Relaxed structures: In4Al3PAs6

In In4Al3PAs6, one In atom in 12 (site 1 of 4) was replaced by Ti, Sn or Hg. All runs used one cell of 42 atoms, in which the atoms and the lattice relaxed.

In4Al3PAs6 (started in R3m), relaxed in r2SCAN+rVV10:
{"group": "Cm", "cell": {"a": 7.184, "b": 4.147, "c": 23.916, "beta": 95.74}, "sites": [["Al", "2a", 0.106, 0, 0.3179], ["Al", "2a", 0.1776, 0.5, 0.0327], ["Al", "2a", 0.2513, 0, 0.754], ["As", "2a", 0.0743, 0.5, 0.723], ["As", "2a", 0.14, 0, 0.4204], ["As", "2a", 0.2117, 0.5, 0.1351], ["As", "2a", 0.2855, 0, 0.8564], ["As", "2a", 0.3571, 0.5, 0.5712], ["As", "2a", 0.429, 0, 0.2869], ["In", "2a", 0.0375, 0.5, 0.6122], ["In", "2a", 0.3204, 0.5, 0.4614], ["In", "2a", 0.392, 0, 0.1762], ["In", "2a", 0.4659, 0.5, 0.8976], ["P", "2a", 0.0017, 0, 0.0051]]}

Ti substituting for In (site 1 of 4) in In4Al3PAs6 (R3m), 1 in 12, spin-polarized, relaxed in r2SCAN:
42
Lattice="-0.0008 7.1848 0.0008 6.2218 -3.5931 0.0008 -2.0781 -1.1998 -23.8862" pbc="T T T"
In 2.068 -1.201 -21.449
In 0 2.391 -21.449
In 4.144 2.397 -21.448
As -0.003 -0.002 -20.457
As 4.145 -0.002 -20.466
As 2.07 3.591 -20.457
Al -0.003 -0.002 -18.013
Al 4.144 -0.002 -18.019
Al 2.07 3.59 -18.012
As 4.144 -2.396 -17.269
As 2.071 1.195 -17.269
As -0.005 4.787 -17.269
In 4.145 -2.396 -14.621
In 2.072 1.195 -14.621
In -0.004 4.788 -14.622
As 2.07 -1.2 -13.637
As -0.003 2.393 -13.637
As 4.145 2.393 -13.636
In 2.068 -1.201 -11.013
In -0.004 2.395 -11.012
In 4.145 2.392 -11.012
As -0.004 0 -10.029
As 4.142 -0.004 -10.031
As 2.071 3.589 -10.028
Al -0.003 -0.005 -7.583
Al 4.147 -0.001 -7.585
Al 2.068 3.592 -7.582
As 4.145 -2.397 -6.837
As 2.071 1.195 -6.837
As -0.005 4.787 -6.812
Ti 0 4.79 -4.258
In 4.147 -2.393 -4.183
In 2.075 1.196 -4.183
As 1.964 -1.261 -3.242
As 4.259 2.334 -3.245
As 0.003 2.522 -3.246
Al 2.071 -1.199 -0.792
Al 0.002 2.401 -0.794
Al 4.154 2.393 -0.793
P 0.001 0.009 -0.129
P 4.143 -0.003 -0.128
P 2.082 3.589 -0.128

Ti substituting for In (site 1 of 4) in In4Al3PAs6 (R3m), 1 in 12, spin-polarized, relaxed in PBEsol (doubtful: it relaxed to a cell whose proportions differ from the given one's by over 8%):
42
Lattice="0.0001 7.1645 0.0003 6.2047 -3.5822 0.0003 -2.0698 -1.195 -23.8014" pbc="T T T"
In 2.063 -1.197 -21.381
In 0.004 2.385 -21.381
In 4.136 2.393 -21.381
As -0.001 -0.001 -20.392
As 4.136 -0.001 -20.405
As 2.067 3.582 -20.392
Al 4.135 -0.001 -17.957
Al -0.001 -0.001 -17.948
Al 2.067 3.581 -17.948
As 4.135 -2.388 -17.208
As 2.068 1.192 -17.208
As -0.003 4.775 -17.209
In 4.136 -2.387 -14.571
In 2.069 1.193 -14.571
In -0.002 4.775 -14.572
As 2.066 -1.195 -13.589
As 0 2.388 -13.589
As 4.136 2.389 -13.589
In 2.064 -1.197 -10.974
In -0.001 2.39 -10.974
In 4.138 2.386 -10.974
As -0.002 0.002 -9.994
As 4.132 -0.002 -9.995
As 2.07 3.58 -9.994
Al -0.001 0.001 -7.549
Al 4.135 -0.001 -7.549
Al 2.068 3.581 -7.549
As 4.136 -2.388 -6.803
As 2.068 1.194 -6.803
As -0.001 4.776 -6.787
Ti -0.001 4.776 -4.261
In 4.136 -2.387 -4.158
In 2.069 1.193 -4.158
As 1.935 -1.271 -3.234
As 4.269 2.313 -3.236
As 0.001 2.541 -3.236
Al 2.063 -1.197 -0.782
Al 0.001 2.396 -0.783
Al 4.143 2.385 -0.782
P 0.001 0.01 -0.134
P 4.129 -0.004 -0.134
P 2.077 3.578 -0.134

Ti substituting for In (site 1 of 4) in In4Al3PAs6 (R3m), 1 in 12, spin-polarized, relaxed in r2SCAN+rVV10:
42
Lattice="-0.0008 7.1599 0.0008 6.2002 -3.5806 0.0008 -2.0711 -1.1958 -23.8107" pbc="T T T"
In 2.06 -1.197 -21.382
In 0 2.382 -21.382
In 4.13 2.389 -21.381
As -0.003 -0.002 -20.391
As 4.13 -0.002 -20.401
As 2.063 3.578 -20.39
Al -0.004 -0.002 -17.953
Al 4.13 -0.003 -17.96
Al 2.063 3.578 -17.952
As 4.13 -2.388 -17.213
As 2.064 1.19 -17.213
As -0.005 4.771 -17.214
In 4.13 -2.388 -14.576
In 2.064 1.191 -14.576
In -0.005 4.771 -14.577
As 2.062 -1.196 -13.593
As -0.003 2.385 -13.593
As 4.13 2.385 -13.592
In 2.06 -1.198 -10.98
In -0.004 2.387 -10.98
In 4.131 2.383 -10.979
As -0.004 0 -9.998
As 4.127 -0.004 -9.999
As 2.064 3.576 -9.997
Al -0.004 -0.004 -7.559
Al 4.131 -0.002 -7.56
Al 2.061 3.579 -7.558
As 4.13 -2.389 -6.815
As 2.063 1.191 -6.815
As -0.005 4.771 -6.794
Ti 0 4.774 -4.25
In 4.133 -2.385 -4.172
In 2.068 1.192 -4.172
As 1.955 -1.258 -3.231
As 4.246 2.325 -3.235
As 0.003 2.515 -3.236
Al 2.064 -1.195 -0.786
Al 0.002 2.393 -0.788
Al 4.14 2.385 -0.788
P 0.002 0.009 -0.129
P 4.129 -0.003 -0.129
P 2.075 3.577 -0.129

Sn substituting for In (site 1 of 4) in In4Al3PAs6 (R3m), 1 in 12, relaxed in r2SCAN:
42
Lattice="-0.0011 7.2348 -0.0015 6.2649 -3.6183 -0.0015 -2.0794 -1.2005 -23.8995" pbc="T T T"
In 2.096 -1.202 -21.438
In 0.001 2.416 -21.438
In 4.18 2.41 -21.44
As 0.005 0.003 -20.473
As 4.181 0.002 -20.464
As 2.093 3.62 -20.474
Al 0.007 0.004 -18.022
Al 4.183 0.003 -18.015
Al 2.095 3.621 -18.024
As 4.184 -2.41 -17.283
As 2.094 1.211 -17.283
As 0.009 4.829 -17.287
In 4.182 -2.41 -14.631
In 2.093 1.209 -14.631
In 0.005 4.827 -14.635
As 2.094 -1.203 -13.658
As 0.006 2.416 -13.659
As 4.183 2.414 -13.661
In 2.095 -1.202 -11.034
In 0.005 2.413 -11.035
In 4.18 2.415 -11.036
As 0.006 0 -10.056
As 4.185 0.004 -10.056
As 2.091 3.622 -10.057
Al 0.007 0.018 -7.617
Al 4.171 -0.004 -7.616
Al 2.106 3.614 -7.618
As 4.183 -2.409 -6.872
As 2.094 1.21 -6.872
As 0.008 4.828 -6.911
In 4.176 -2.413 -4.238
In 2.087 1.205 -4.238
Sn -0.004 4.821 -4.208
As 2.104 -1.197 -3.213
As 0 2.388 -3.209
As 4.156 2.423 -3.211
Al 2.078 -1.212 -0.737
Al -0.002 2.418 -0.734
Al 4.18 2.407 -0.736
P -0.002 -0.004 -0.117
P 4.176 -0.001 -0.119
P 2.083 3.617 -0.119

Sn substituting for In (site 1 of 4) in In4Al3PAs6 (R3m), 1 in 12, relaxed in PBEsol (doubtful: it relaxed to a cell whose proportions differ from the given one's by over 8%):
42
Lattice="-0.002 7.2196 -0.0021 6.2513 -3.6115 -0.0021 -2.0711 -1.1958 -23.8028" pbc="T T T"
In 2.094 -1.198 -21.358
In 0.002 2.412 -21.358
In 4.173 2.405 -21.36
As 0.008 0.004 -20.397
As 4.174 0.003 -20.388
As 2.09 3.614 -20.399
Al 0.01 0.006 -17.948
Al 4.177 0.005 -17.94
Al 2.093 3.615 -17.95
As 4.178 -2.404 -17.215
As 2.092 1.21 -17.215
As 0.012 4.821 -17.219
In 4.175 -2.404 -14.573
In 2.09 1.207 -14.573
In 0.006 4.817 -14.577
As 2.092 -1.199 -13.605
As 0.007 2.412 -13.606
As 4.175 2.409 -13.608
In 2.094 -1.198 -10.99
In 0.005 2.407 -10.991
In 4.169 2.411 -10.993
As 0.008 -0.001 -10.018
As 4.179 0.006 -10.018
As 2.085 3.617 -10.02
Al 0.008 0.019 -7.579
Al 4.164 -0.003 -7.578
Al 2.103 3.607 -7.581
As 0.01 4.82 -6.876
As 4.176 -2.403 -6.846
As 2.091 1.208 -6.846
In 4.167 -2.408 -4.223
In 2.082 1.202 -4.223
Sn -0.006 4.811 -4.189
As 2.1 -1.194 -3.199
As 0.001 2.383 -3.194
As 4.147 2.418 -3.196
Al 2.071 -1.211 -0.724
Al -0.002 2.416 -0.72
Al 4.173 2.399 -0.722
P -0.001 -0.003 -0.122
P 4.166 -0.002 -0.124
P 2.08 3.609 -0.125

Sn substituting for In (site 1 of 4) in In4Al3PAs6 (R3m), 1 in 12, relaxed in r2SCAN+rVV10:
42
Lattice="-0.0009 7.2093 -0.0017 6.243 -3.6055 -0.0017 -2.0712 -1.1958 -23.8167" pbc="T T T"
In 2.089 -1.197 -21.366
In 0.001 2.408 -21.366
In 4.166 2.401 -21.367
As 0.006 0.003 -20.402
As 4.167 0.002 -20.392
As 2.086 3.608 -20.403
Al 0.008 0.005 -17.958
Al 2.088 3.609 -17.959
Al 4.169 0.004 -17.95
As 4.17 -2.401 -17.223
As 2.087 1.207 -17.223
As 0.01 4.813 -17.228
In 4.168 -2.401 -14.581
In 2.086 1.205 -14.581
In 0.006 4.81 -14.585
As 2.087 -1.198 -13.611
As 0.006 2.408 -13.611
As 4.169 2.406 -13.613
In 2.088 -1.198 -10.998
In 0.005 2.405 -10.998
In 4.165 2.407 -11
As 0.007 0.001 -10.021
As 4.171 0.005 -10.022
As 2.084 3.61 -10.023
Al 0.007 0.018 -7.589
Al 4.157 -0.003 -7.589
Al 2.1 3.602 -7.59
As 0.009 4.812 -6.887
As 4.169 -2.4 -6.848
As 2.088 1.206 -6.848
In 4.161 -2.404 -4.225
In 2.08 1.201 -4.225
Sn -0.005 4.804 -4.196
As 2.096 -1.193 -3.201
As 0 2.38 -3.197
As 4.142 2.415 -3.199
Al 2.071 -1.208 -0.732
Al -0.002 2.41 -0.729
Al 4.166 2.398 -0.731
P -0.002 -0.003 -0.119
P 4.161 -0.001 -0.121
P 2.076 3.605 -0.121

Hg substituting for In (site 1 of 4) in In4Al3PAs6 (R3m), 1 in 12, spin-polarized, relaxed in r2SCAN:
42
Lattice="-0.0031 7.1888 -0.0025 6.2241 -3.5971 -0.0025 -2.0591 -1.1888 -23.9736" pbc="T T T"
In 2.084 -1.194 -21.529
In 0.006 2.402 -21.527
In 4.156 2.397 -21.53
As 0.01 0.006 -20.528
As 4.158 0.004 -20.526
As 2.083 3.599 -20.53
Al 0.009 0.006 -18.09
Al 4.156 0.002 -18.089
Al 2.082 3.598 -18.092
As 4.159 -2.393 -17.335
As 2.083 1.203 -17.335
As 0.008 4.798 -17.341
In 4.159 -2.393 -14.694
In 2.083 1.203 -14.694
In 0.008 4.798 -14.703
As 2.084 -1.194 -13.691
As 0.01 2.406 -13.692
As 4.161 2.399 -13.694
In 2.078 -1.197 -11.063
In 0.008 2.41 -11.064
In 4.163 2.395 -11.067
As 0.01 0.017 -10.074
As 4.151 0 -10.073
As 2.092 3.594 -10.077
Al 0.011 0.001 -7.607
Al 4.166 0.008 -7.605
Al 2.079 3.603 -7.61
As 4.162 -2.391 -6.861
As 2.086 1.205 -6.861
As 0.014 4.802 -6.928
Hg -0.005 4.791 -4.323
In 4.149 -2.401 -4.2
In 2.071 1.198 -4.2
As 2.063 -1.206 -3.227
As 0.005 2.425 -3.227
As 4.176 2.385 -3.229
Al 2.068 -1.203 -0.785
Al -0.008 2.386 -0.788
Al 4.135 2.393 -0.791
P 4.143 -0.005 -0.113
P 2.062 3.591 -0.11
P -0.011 7.181 -0.11

Hg substituting for In (site 1 of 4) in In4Al3PAs6 (R3m), 1 in 12, spin-polarized, relaxed in PBEsol (doubtful: it relaxed to a cell whose proportions differ from the given one's by over 8%):
42
Lattice="0.0003 7.1685 -0.0014 6.2082 -3.584 -0.0014 -2.0617 -1.1903 -23.8887" pbc="T T T"
In 2.076 -1.191 -21.464
In 0.004 2.394 -21.463
In 4.145 2.391 -21.464
As 0.006 0.004 -20.464
As 4.144 0.003 -20.46
As 2.076 3.588 -20.465
Al 0.005 0.004 -18.027
Al 4.142 0.002 -18.025
Al 2.075 3.586 -18.029
As 4.143 -2.387 -17.274
As 2.074 1.198 -17.274
As 0.005 4.782 -17.281
In 0.006 4.782 -14.654
In 4.144 -2.387 -14.644
In 2.074 1.198 -14.644
As 2.072 -1.193 -13.641
As 0.005 2.396 -13.641
As 4.147 2.39 -13.643
In 2.067 -1.196 -11.022
In 0.004 2.4 -11.023
In 4.15 2.388 -11.024
As 0.004 0.013 -10.034
As 4.134 -0.002 -10.034
As 2.083 3.581 -10.035
Al 0.006 -0.002 -7.565
Al 4.149 0.006 -7.565
Al 2.071 3.59 -7.567
As 0.007 4.783 -6.889
As 4.145 -2.386 -6.824
As 2.075 1.198 -6.824
Hg 0.001 4.779 -4.297
In 4.14 -2.39 -4.171
In 2.069 1.196 -4.171
As 2.044 -1.209 -3.222
As 0.002 2.426 -3.221
As 4.171 2.374 -3.223
Al 2.07 -1.194 -0.783
Al -0.003 2.382 -0.783
Al 4.131 2.391 -0.785
P -0.003 -0.005 -0.116
P 4.138 0 -0.118
P 2.063 3.584 -0.117

Hg substituting for In (site 1 of 4) in In4Al3PAs6 (R3m), 1 in 12, spin-polarized, relaxed in r2SCAN+rVV10:
42
Lattice="-0.0072 7.1645 -0.0023 6.2011 -3.5885 -0.0023 -2.0513 -1.1843 -23.8976" pbc="T T T"
In 2.074 -1.192 -21.464
In 0.002 2.393 -21.462
In 4.136 2.386 -21.464
As 0.01 0.006 -20.462
As 4.14 0.001 -20.46
As 2.072 3.586 -20.464
Al 0.007 0.005 -18.031
Al 4.137 -0.001 -18.029
Al 2.071 3.584 -18.033
As 4.143 -2.388 -17.278
As 2.073 1.198 -17.278
As 0.005 4.782 -17.286
In 0.004 4.781 -14.658
In 4.142 -2.388 -14.648
In 2.072 1.197 -14.648
As 2.078 -1.19 -13.645
As 0.01 2.399 -13.647
As 4.145 2.389 -13.649
In 2.068 -1.196 -11.029
In 0.005 2.401 -11.031
In 4.144 2.383 -11.033
As 0.011 0.018 -10.04
As 4.135 -0.002 -10.039
As 2.084 3.581 -10.043
Al 0.012 0.002 -7.579
Al 4.149 0.006 -7.576
Al 2.07 3.589 -7.582
As 0.013 4.786 -6.907
As 4.148 -2.385 -6.837
As 2.078 1.2 -6.837
Hg -0.01 4.774 -4.312
In 4.132 -2.396 -4.186
In 2.06 1.192 -4.186
As 2.053 -1.204 -3.218
As 0.004 2.42 -3.218
As 4.16 2.374 -3.22
Al 2.059 -1.201 -0.783
Al -0.011 2.377 -0.786
Al 4.115 2.382 -0.788
P 4.125 -0.008 -0.115
P 2.051 3.577 -0.111
P -0.016 7.156 -0.111
